Relaxed structures: Mg2YFe2

In Mg2YFe2, every Fe atom was replaced by Co, Ir, Pt or Au. Each began in the structure of Mg2YFe2, and the atoms and the lattice relaxed within its symmetry.

Mg2YFe2 (I4/mmm), spin-polarized, relaxed in optB88-vdW (VASP):
{"group": "I4/mmm", "cell": {"a": 4.103, "c": 11.226}, "sites": [["Fe", "4e", 0, 0, 0.4084], ["Mg", "4d", 0, 0.5, 0.25], ["Y", "2a", 0, 0, 0]]}

Mg2YFe2 (I4/mmm), spin-polarized, relaxed in LAK (VASP):
{"group": "I4/mmm", "cell": {"a": 4.22, "c": 11.642}, "sites": [["Fe", "4e", 0, 0, 0.4059], ["Mg", "4d", 0, 0.5, 0.25], ["Y", "2a", 0, 0, 0]]}

Mg2YFe2 (I4/mmm), spin-polarized, relaxed in MS0 (VASP):
{"group": "I4/mmm", "cell": {"a": 4.107, "c": 11.62}, "sites": [["Fe", "4e", 0, 0, 0.4087], ["Mg", "4d", 0, 0.5, 0.25], ["Y", "2a", 0, 0, 0]]}

Mg2YFe2 (I4/mmm), spin-polarized, relaxed in LDA (SIESTA):
{"group": "I4/mmm", "cell": {"a": 4.022, "c": 11.021}, "sites": [["Fe", "4e", 0, 0, 0.4086], ["Mg", "4d", 0, 0.5, 0.25], ["Y", "2a", 0, 0, 0]]}

Mg2YCo2 (I4/mmm), spin-polarized, relaxed in optB88-vdW (VASP):
{"group": "I4/mmm", "cell": {"a": 4.033, "c": 10.974}, "sites": [["Co", "4e", 0, 0, 0.4015], ["Mg", "4d", 0, 0.5, 0.25], ["Y", "2a", 0, 0, 0]]}

Mg2YCo2 (I4/mmm), spin-polarized, relaxed in MS0 (VASP):
{"group": "I4/mmm", "cell": {"a": 4.071, "c": 11.613}, "sites": [["Co", "4e", 0, 0, 0.4063], ["Mg", "4d", 0, 0.5, 0.25], ["Y", "2a", 0, 0, 0]]}

Mg2YIr2 (I4/mmm), relaxed in PBEsol (our DFT code):
{"group": "I4/mmm", "cell": {"a": 4.019, "c": 11.864}, "sites": [["Ir", "4e", 0, 0, 0.3963], ["Mg", "4d", 0, 0.5, 0.25], ["Y", "2a", 0, 0, 0]]}

Mg2YIr2 (I4/mmm), relaxed in optB88-vdW (VASP):
{"group": "I4/mmm", "cell": {"a": 4.044, "c": 11.974}, "sites": [["Ir", "4e", 0, 0, 0.3951], ["Mg", "4d", 0, 0.5, 0.25], ["Y", "2a", 0, 0, 0]]}

Mg2YIr2 (I4/mmm), relaxed in MS0 (VASP):
{"group": "I4/mmm", "cell": {"a": 4.065, "c": 11.754}, "sites": [["Ir", "4e", 0, 0, 0.3964], ["Mg", "4d", 0, 0.5, 0.25], ["Y", "2a", 0, 0, 0]]}

Mg2YIr2 (I4/mmm), relaxed in HSE06 (our DFT code):
{"group": "I4/mmm", "cell": {"a": 4.048, "c": 11.835}, "sites": [["Ir", "4e", 0, 0, 0.3956], ["Mg", "4d", 0, 0.5, 0.25], ["Y", "2a", 0, 0, 0]]}

Mg2YPt2 (I4/mmm), relaxed in optB88-vdW (VASP):
{"group": "I4/mmm", "cell": {"a": 3.982, "c": 12.588}, "sites": [["Mg", "4d", 0, 0.5, 0.25], ["Pt", "4e", 0, 0, 0.3926], ["Y", "2a", 0, 0, 0]]}

Mg2YPt2 (I4/mmm), relaxed in MS0 (VASP):
{"group": "I4/mmm", "cell": {"a": 3.998, "c": 12.354}, "sites": [["Mg", "4d", 0, 0.5, 0.25], ["Pt", "4e", 0, 0, 0.3943], ["Y", "2a", 0, 0, 0]]}

Mg2YAu2 (I4/mmm), relaxed in optB88-vdW (VASP):
{"group": "I4/mmm", "cell": {"a": 4.088, "c": 12.83}, "sites": [["Au", "4e", 0, 0, 0.3918], ["Mg", "4d", 0, 0.5, 0.25], ["Y", "2a", 0, 0, 0]]}

Mg2YAu2 (I4/mmm), relaxed in LAK (VASP):
{"group": "I4/mmm", "cell": {"a": 4.137, "c": 12.825}, "sites": [["Au", "4e", 0, 0, 0.3909], ["Mg", "4d", 0, 0.5, 0.25], ["Y", "2a", 0, 0, 0]]}

Mg2YAu2 (I4/mmm), relaxed in MS0 (VASP):
{"group": "I4/mmm", "cell": {"a": 4.084, "c": 12.676}, "sites": [["Au", "4e", 0, 0, 0.3934], ["Mg", "4d", 0, 0.5, 0.25], ["Y", "2a", 0, 0, 0]]}

Mg2YAu2 (I4/mmm), relaxed in LDA (SIESTA):
{"group": "I4/mmm", "cell": {"a": 3.98, "c": 12.704}, "sites": [["Au", "4e", 0, 0, 0.394], ["Mg", "4d", 0, 0.5, 0.25], ["Y", "2a", 0, 0, 0]]}

Mg2YIr2 (I4/mmm), held on the lattice of Mg2YFe2, relaxed in r2SCAN (our DFT code):
{"group": "I4/mmm", "cell": {"a": 4.143, "c": 11.542}, "sites": [["Ir", "4e", 0, 0, 0.3945], ["Mg", "4d", 0, 0.5, 0.25], ["Y", "2a", 0, 0, 0]]}

Mg2YIr2 (I4/mmm), held on the lattice of Mg2YFe2, relaxed in PBEsol (our DFT code):
{"group": "I4/mmm", "cell": {"a": 4.073, "c": 11.216}, "sites": [["Ir", "4e", 0, 0, 0.3931], ["Mg", "4d", 0, 0.5, 0.25], ["Y", "2a", 0, 0, 0]]}

Mg2YIr2 (I4/mmm), held on the lattice of Mg2YFe2, relaxed in optB88-vdW (VASP):
{"group": "I4/mmm", "cell": {"a": 4.103, "c": 11.226}, "sites": [["Ir", "4e", 0, 0, 0.3917], ["Mg", "4d", 0, 0.5, 0.25], ["Y", "2a", 0, 0, 0]]}

Mg2YIr2 (I4/mmm), held on the lattice of Mg2YFe2, relaxed in MS0 (VASP):
{"group": "I4/mmm", "cell": {"a": 4.107, "c": 11.62}, "sites": [["Ir", "4e", 0, 0, 0.3958], ["Mg", "4d", 0, 0.5, 0.25], ["Y", "2a", 0, 0, 0]]}

Mg2YIr2 (I4/mmm), held on the lattice of Mg2YFe2, relaxed in HSE06 (our DFT code):
{"group": "I4/mmm", "cell": {"a": 4.157, "c": 12.376}, "sites": [["Ir", "4e", 0, 0, 0.3981], ["Mg", "4d", 0, 0.5, 0.25], ["Y", "2a", 0, 0, 0]]}
